Relaxed structures: SnMoSe4

In SnMoSe4 at 6 GPa, every Sn atom was replaced by V, Zr, Nb or Hf. Each began in the structure of SnMoSe4, and the atoms and the lattice relaxed at 6 GPa within its symmetry.

VMoSe4 (P-6m2), at 6 GPa, spin-polarized, relaxed in rev-vdW-DF2 (VASP):
{"group": "P-6m2", "cell": {"a": 3.247, "c": 12.032}, "sites": [["Mo", "1c", "1/3", "2/3", 0], ["Se", "2g", 0, 0, 0.1396], ["Se", "2h", "1/3", "2/3", 0.3681], ["V", "1b", 0, 0, 0.5]]}

ZrMoSe4 (P-6m2), at 6 GPa, relaxed in rev-vdW-DF2 (VASP):
{"group": "P-6m2", "cell": {"a": 3.41, "c": 12.162}, "sites": [["Mo", "1c", "1/3", "2/3", 0], ["Se", "2g", 0, 0, 0.1332], ["Se", "2h", "1/3", "2/3", 0.3558], ["Zr", "1b", 0, 0, 0.5]]}

NbMoSe4 (P-6m2), at 6 GPa, relaxed in rev-vdW-DF2 (VASP):
{"group": "P-6m2", "cell": {"a": 3.308, "c": 12.188}, "sites": [["Mo", "1c", "1/3", "2/3", 0], ["Nb", "1b", 0, 0, 0.5], ["Se", "2g", 0, 0, 0.1359], ["Se", "2h", "1/3", "2/3", 0.3594]]}
